Mn2NiAgAl4 (Pmmm)

Mn2NiAgAl4 was modelled from Mn2NiZnAl4 (Pmmm; itself made from Al2MnCu by substitution) by replacing Zn by Ag.

Method
Structure relaxed by PBE in the program VASP. Also run on that structure: r2SCAN (VASP). Relaxed separately: the machine-learned potential PET-OMat-S.

Computing times, on virtual CPUs of a shared server
Method | k-points | One run
PBE (VASP) | 13×7×6 | 3.4 min on 4 CPUs
r2SCAN (VASP) | 13×7×6 | 4.7 min on 8 CPUs
PET-OMat-S | n/a | under 1 s on 1 CPU
One run is the wall time to compute the 8-atom cell from scratch, at fixed geometry with those k-points, plus any analysis of its bands, orbitals and charges, which differs between methods.

The density of states is a broadened average over interpolated bands, and can be 20% or more from the value at the Fermi level itself. The formation energy's elemental references include antiferromagnetic fcc Mn. Bulk Mn2NiAgAl4 was computed with parallel spins. At its relaxed geometry under PBE, one antiparallel start ends about 190 meV per magnetic atom higher, and no other order was tried.

Structure
data_Mn2NiAgAl4
_symmetry_space_group_name_H-M 'Pmmm'
_symmetry_Int_Tables_number 47
_cell_length_a 2.798
_cell_length_b 5.612
_cell_length_c 6.962
_cell_angle_alpha 90
_cell_angle_beta 90
_cell_angle_gamma 90
loop_
_atom_site_label
_atom_site_fract_x
_atom_site_fract_y
_atom_site_fract_z
Al1 0 0.2624 0.2596
Mn1 0.5 0.5 0.5
Mn2 0.5 0 0.5
Ni1 0.5 0.5 0
Ag1 0.5 0 0

Stability
At 0 K, PET-OMat-S finds no imaginary vibration in a supercell of 16 atoms.

Properties
Property | PBE | PET-OMat-S | r2SCAN
Formation energy (eV/atom) | −0.287 | −0.295 | n/a
Spin moment per atom (μB) | 0.50 | n/a | 0.70
Volume per atom (Å³) | 13.66 | 13.68 | n/a
Bulk modulus (GPa) | n/a | 127 | n/a
Density of states at E_F (states/eV per atom) | 0.39 | n/a | 0.45

It has no band gap in PBE, and the states at the Fermi level are mainly Mn d.